Relaxed structures: Sc5S6

Films of Sc5S6 with (010) faces were cut to different thicknesses. Each has the bulk's composition, and bare surfaces. The in-plane lattice was held at the bulk's, and all atoms relaxed.

The (010) surface of Sc5S6 (C2/m), 5.4 Å film, relaxed in r2SCAN:
11
Lattice="6.3492 -0.0011 0 -2.1275 5.9967 0 0 0 16.5946" pbc="T T F"
S 4.271 1.556 6.346
S -0.049 4.439 6.346
Sc 0 0 6.647
Sc 2.111 2.998 6.646
S 1.072 1.488 8.297
Sc -1.064 2.998 8.297
S 3.15 4.508 8.297
Sc 0 0 9.947
Sc 2.111 2.998 9.948
S 4.271 1.556 10.249
S -0.049 4.439 10.249

The (010) surface of Sc5S6 (C2/m), 5.4 Å film, relaxed in PBEsol:
11
Lattice="6.2678 -0.0003 0 -2.0995 5.9158 0 0 0 16.5946" pbc="T T F"
S 4.209 1.526 6.361
S -0.041 4.389 6.361
Sc 0 0 6.653
Sc 2.084 2.958 6.653
S 1.079 1.453 8.297
Sc -1.05 2.958 8.297
S 3.089 4.463 8.297
Sc 0 0 9.941
Sc 2.084 2.958 9.942
S 4.209 1.526 10.234
S -0.041 4.389 10.234

The (010) surface of Sc5S6 (C2/m), 10.9 Å film, relaxed in r2SCAN:
22
Lattice="6.3492 -0.0011 0 -2.1275 5.9967 0 0 0 22.0214" pbc="T T F"
S 4.257 1.536 6.288
S -0.035 4.46 6.288
Sc 0 0 6.635
Sc 2.111 2.998 6.631
Sc -1.064 2.998 8.108
S 1.063 1.502 8.282
S 3.159 4.493 8.282
Sc 0 0 10.068
S 4.245 1.524 10.078
Sc 2.111 2.998 10.098
S -0.023 4.472 10.078
Sc 3.175 -0.001 11.923
S 1.041 1.474 11.943
S 3.181 4.522 11.943
Sc -1.064 2.998 11.954
S 4.222 1.495 13.74
S -0.001 4.5 13.74
Sc 0 0 13.913
Sc 3.175 -0.001 15.391
Sc -1.064 2.998 15.386
S 1.029 1.462 15.733
S 3.193 4.534 15.733

The (010) surface of Sc5S6 (C2/m), 10.9 Å film, relaxed in PBEsol:
22
Lattice="6.2678 -0.0003 0 -2.0995 5.9158 0 0 0 22.0214" pbc="T T F"
S 4.196 1.507 6.346
S -0.028 4.409 6.346
Sc 0 0 6.686
Sc 2.084 2.958 6.681
Sc -1.05 2.958 8.173
S 1.07 1.465 8.324
S 3.098 4.45 8.324
Sc 0 0 10.103
S 4.181 1.486 10.065
Sc 2.084 2.958 10.122
S -0.012 4.43 10.065
Sc 3.134 0 11.9
Sc -1.05 2.958 11.918
S 1.037 1.472 11.956
S 3.131 4.443 11.956
S 4.148 1.492 13.698
S 0.021 4.423 13.698
Sc 0 0 13.849
Sc 3.134 0 15.341
Sc -1.05 2.958 15.336
S 1.022 1.451 15.675
S 3.146 4.465 15.675

The (010) surface of Sc5S6 (C2/m), 16.3 Å film, relaxed in r2SCAN:
33
Lattice="6.3492 -0.0011 0 -2.1275 5.9967 0 0 0 27.4483" pbc="T T F"
S 4.254 1.533 6.257
S -0.032 4.463 6.257
Sc 0 0 6.605
Sc 2.111 2.998 6.607
Sc -1.064 2.998 8.064
S 1.065 1.497 8.242
S 3.156 4.499 8.242
Sc 0 0 10.025
Sc 2.111 2.998 10.045
S 4.245 1.521 10.052
S -0.024 4.475 10.052
Sc 3.175 -0.001 11.87
S 1.051 1.491 11.897
Sc -1.064 2.998 11.91
S 3.171 4.504 11.897
Sc 0 0 13.724
S 4.218 1.487 13.724
S 0.004 4.509 13.724
Sc -1.064 2.998 15.538
Sc 3.175 -0.001 15.579
S 1.051 1.491 15.552
S 3.171 4.504 15.552
Sc 0 0 17.423
S 4.245 1.521 17.397
Sc 2.111 2.998 17.403
S -0.024 4.475 17.397
S 1.065 1.497 19.206
S 3.156 4.499 19.206
Sc -1.064 2.998 19.385
Sc 0 0 20.843
Sc 2.111 2.998 20.841
S 4.254 1.533 21.191
S -0.032 4.463 21.191

The (010) surface of Sc5S6 (C2/m), 16.3 Å film, relaxed in PBEsol:
33
Lattice="6.2678 -0.0003 0 -2.0995 5.9158 0 0 0 27.4483" pbc="T T F"
S 4.193 1.504 6.351
S -0.025 4.412 6.351
Sc 0 0 6.692
Sc 2.084 2.958 6.692
Sc -1.05 2.958 8.163
S 1.072 1.46 8.319
S 3.096 4.455 8.319
Sc 0 0 10.094
S 4.182 1.484 10.077
Sc 2.084 2.958 10.1
S -0.014 4.431 10.077
Sc 3.134 0 11.889
S 1.047 1.489 11.943
Sc -1.05 2.958 11.915
S 3.121 4.427 11.943
Sc 0 0 13.724
S 4.149 1.483 13.724
S 0.02 4.433 13.724
S 1.047 1.489 15.505
Sc -1.05 2.958 15.533
S 3.121 4.427 15.505
Sc 3.134 0 15.559
Sc 2.084 2.958 17.348
Sc 0 0 17.354
S 4.182 1.484 17.371
S -0.014 4.431 17.371
S 1.072 1.46 19.129
S 3.096 4.455 19.129
Sc -1.05 2.958 19.286
Sc 0 0 20.756
Sc 2.084 2.958 20.756
S 4.193 1.504 21.097
S -0.025 4.412 21.097
